Relaxed structures: GaN

A uniaxial stress strained GaN along [110]. Positive strain is tensile. The atoms and the rest of the lattice relaxed, so that the only stress is the imposed one.

GaN (F-43m), relaxed in LDA (GPAW):
{"group": "F-43m", "cell": {"a": 4.515}, "sites": [["Ga", "4a", 0, 0, 0], ["N", "4c", 0.25, 0.25, 0.25]]}

GaN (F-43m), relaxed in CAM-B3LYP (VASP):
{"group": "F-43m", "cell": {"a": 4.501}, "sites": [["Ga", "4a", 0, 0, 0], ["N", "4d", 0.25, 0.25, 0.75]]}

GaN (F-43m), -1.6% uniaxial strain along [110], relaxed in HSE06 (VASP):
{"group": "Imm2", "cell": {"a": 3.129, "b": 3.176, "c": 4.538}, "sites": [["Ga", "2a", 0, 0, 0.0011], ["N", "2b", 0, 0.5, 0.2489]]}

GaN (F-43m), -1.6% uniaxial strain along [110], relaxed in r2SCAN (VASP):
{"group": "Imm2", "cell": {"a": 3.135, "b": 3.181, "c": 4.549}, "sites": [["Ga", "2a", 0, 0, 0.0011], ["N", "2b", 0, 0.5, 0.2489]]}

GaN (F-43m), -1.6% uniaxial strain along [110], relaxed in LDA (GPAW):
{"group": "Imm2", "cell": {"a": 3.141, "b": 3.189, "c": 4.56}, "sites": [["Ga", "2a", 0, 0, 0.0013], ["N", "2b", 0, 0.5, 0.2487]]}

GaN (F-43m), -1.6% uniaxial strain along [110], relaxed in CAM-B3LYP (VASP):
{"group": "Imm2", "cell": {"a": 3.132, "b": 3.179, "c": 4.541}, "sites": [["Ga", "2a", 0, 0, 0.001], ["N", "2b", 0, 0.5, 0.249]]}

GaN (F-43m), -0.8% uniaxial strain along [110], relaxed in HSE06 (VASP):
{"group": "Imm2", "cell": {"a": 3.154, "b": 3.178, "c": 4.518}, "sites": [["Ga", "2a", 0, 0, 0.0005], ["N", "2b", 0, 0.5, 0.2495]]}

GaN (F-43m), -0.8% uniaxial strain along [110], relaxed in r2SCAN (VASP):
{"group": "Imm2", "cell": {"a": 3.161, "b": 3.184, "c": 4.528}, "sites": [["Ga", "2a", 0, 0, 0.0005], ["N", "2b", 0, 0.5, 0.2495]]}

GaN (F-43m), -0.8% uniaxial strain along [110], relaxed in LDA (GPAW):
{"group": "Imm2", "cell": {"a": 3.167, "b": 3.191, "c": 4.538}, "sites": [["Ga", "2a", 0, 0, 0.0006], ["N", "2b", 0, 0.5, 0.2494]]}

GaN (F-43m), -0.8% uniaxial strain along [110], relaxed in CAM-B3LYP (VASP):
{"group": "Imm2", "cell": {"a": 3.157, "b": 3.181, "c": 4.521}, "sites": [["Ga", "2a", 0, 0, 0.0005], ["N", "2b", 0, 0.5, 0.2495]]}

GaN (F-43m), +0.8% uniaxial strain along [110], relaxed in HSE06 (VASP):
{"group": "Imm2", "cell": {"a": 3.182, "b": 3.205, "c": 4.476}, "sites": [["Ga", "2a", 0, 0, 0.0005], ["N", "2b", 0, 0.5, 0.2495]]}

GaN (F-43m), +0.8% uniaxial strain along [110], relaxed in PBEsol (ABINIT):
{"group": "Imm2", "cell": {"a": 3.184, "b": 3.207, "c": 4.478}, "sites": [["Ga", "2a", 0, 0, 0.9995], ["N", "2b", 0, 0.5, 0.7505]]}

GaN (F-43m), +0.8% uniaxial strain along [110], relaxed in r2SCAN (VASP):
{"group": "Imm2", "cell": {"a": 3.189, "b": 3.212, "c": 4.484}, "sites": [["Ga", "2a", 0, 0, 0.9995], ["N", "2b", 0, 0.5, 0.7505]]}

GaN (F-43m), +0.8% uniaxial strain along [110], relaxed in LDA (GPAW):
{"group": "Imm2", "cell": {"a": 3.195, "b": 3.218, "c": 4.492}, "sites": [["Ga", "2a", 0, 0, 0.9994], ["N", "2b", 0, 0.5, 0.7506]]}

GaN (F-43m), +0.8% uniaxial strain along [110], relaxed in CAM-B3LYP (VASP):
{"group": "Imm2", "cell": {"a": 3.185, "b": 3.208, "c": 4.481}, "sites": [["Ga", "2a", 0, 0, 0.9995], ["N", "2b", 0, 0.5, 0.7505]]}

GaN (F-43m), +1.6% uniaxial strain along [110], relaxed in HSE06 (VASP):
{"group": "Imm2", "cell": {"a": 3.185, "b": 3.231, "c": 4.455}, "sites": [["Ga", "2a", 0, 0, 0.999], ["N", "2b", 0, 0.5, 0.751]]}

GaN (F-43m), +1.6% uniaxial strain along [110], relaxed in PBEsol (ABINIT):
{"group": "Imm2", "cell": {"a": 3.186, "b": 3.233, "c": 4.457}, "sites": [["Ga", "2a", 0, 0, 0.9989], ["N", "2b", 0, 0.5, 0.7511]]}

GaN (F-43m), +1.6% uniaxial strain along [110], relaxed in r2SCAN (VASP):
{"group": "Imm2", "cell": {"a": 3.192, "b": 3.237, "c": 4.462}, "sites": [["Ga", "2a", 0, 0, 0.001], ["N", "2b", 0, 0.5, 0.249]]}

GaN (F-43m), +1.6% uniaxial strain along [110], relaxed in LDA (GPAW):
{"group": "Imm2", "cell": {"a": 3.197, "b": 3.244, "c": 4.468}, "sites": [["Ga", "2a", 0, 0, 0.9988], ["N", "2b", 0, 0.5, 0.7512]]}

GaN (F-43m), +1.6% uniaxial strain along [110], relaxed in CAM-B3LYP (VASP):
{"group": "Imm2", "cell": {"a": 3.187, "b": 3.234, "c": 4.46}, "sites": [["Ga", "2a", 0, 0, 0.999], ["N", "2b", 0, 0.5, 0.751]]}

GaN (F-43m), +1.6% uniaxial strain along [110], other dimensions held, relaxed in HSE06 (VASP):
{"group": "Imm2", "cell": {"a": 3.18, "b": 3.231, "c": 4.497}, "sites": [["Ga", "2a", 0, 0, 0.9989], ["N", "2b", 0, 0.5, 0.7511]]}

GaN (F-43m), +1.6% uniaxial strain along [110], other dimensions held, relaxed in PBEsol (ABINIT):
{"group": "Imm2", "cell": {"a": 3.182, "b": 3.233, "c": 4.5}, "sites": [["Ga", "2a", 0, 0, 0.9989], ["N", "2b", 0, 0.5, 0.7511]]}

GaN (F-43m), +1.6% uniaxial strain along [110], other dimensions held, relaxed in r2SCAN (VASP):
{"group": "Imm2", "cell": {"a": 3.186, "b": 3.237, "c": 4.506}, "sites": [["Ga", "2a", 0, 0, 0.0011], ["N", "2b", 0, 0.5, 0.2489]]}

GaN (F-43m), +1.6% uniaxial strain along [110], other dimensions held, relaxed in LDA (GPAW):
{"group": "Imm2", "cell": {"a": 3.193, "b": 3.244, "c": 4.515}, "sites": [["Ga", "2a", 0, 0, 0.9987], ["N", "2b", 0, 0.5, 0.7513]]}

GaN (F-43m), +1.6% uniaxial strain along [110], other dimensions held, relaxed in CAM-B3LYP (VASP):
{"group": "Imm2", "cell": {"a": 3.183, "b": 3.234, "c": 4.501}, "sites": [["Ga", "2a", 0, 0, 0.001], ["N", "2b", 0, 0.5, 0.249]]}
